Mo3ReS5Se3 (Cm)

The starting structure is that of MoS2 (P6_3/mmc), with 3/8 of the S replaced by Se and 1/4 of the Mo replaced by Re in one ordered arrangement.

How was it computed?
We optimised the atoms and lattice with plane-wave PBE+D3(BJ) in VASP, keeping the symmetry.

Computing times, on virtual CPUs of a shared server
Method | k-points | One run
PBE+D3(BJ) (VASP) | 10×6×10 | 3.8 min on 8 CPUs
One run is the wall time to compute the 12-atom cell from scratch, at fixed geometry with those k-points, plus any analysis of its bands, orbitals and charges, which differs between methods.

The density of states is a broadened average over interpolated bands, and can be 20% or more from the value at the Fermi level itself. The formation energy's elemental references include the S8 molecule.

Where are the atoms?
data_Mo3ReS5Se3
_symmetry_space_group_name_H-M 'Cm'
_symmetry_Int_Tables_number 8
_cell_length_a 25.305
_cell_length_b 3.173
_cell_length_c 5.513
_cell_angle_alpha 90
_cell_angle_beta 102.49
_cell_angle_gamma 90
loop_
_atom_site_label
_atom_site_fract_x
_atom_site_fract_y
_atom_site_fract_z
S1 0.8097 0 0.4753
S2 0.1897 0 0.524
S3 0.3085 0 0.9742
S4 0.6944 0 0.0275
S5 0.435 0 0.1001
Se1 0.9416 0 0.6056
Se2 0.061 0 0.3971
Se3 0.5569 0 0.8923
Mo1 0.3719 0 0.707
Mo2 0.1297 0 0.815
Mo3 0.8718 0 0.201
Re1 0.6301 0 0.2808

What does the calculation predict?
Formation energy (eV/atom): PBE+D3(BJ) gives −0.736
Volume per atom (Å³): PBE+D3(BJ) gives 18.01
Density of states within 0.4 eV of E_F (states/eV per atom): PBE+D3(BJ) gives 0.25

It has no band gap in PBE+D3(BJ), and the states at the Fermi level are mainly Re d and Mo d.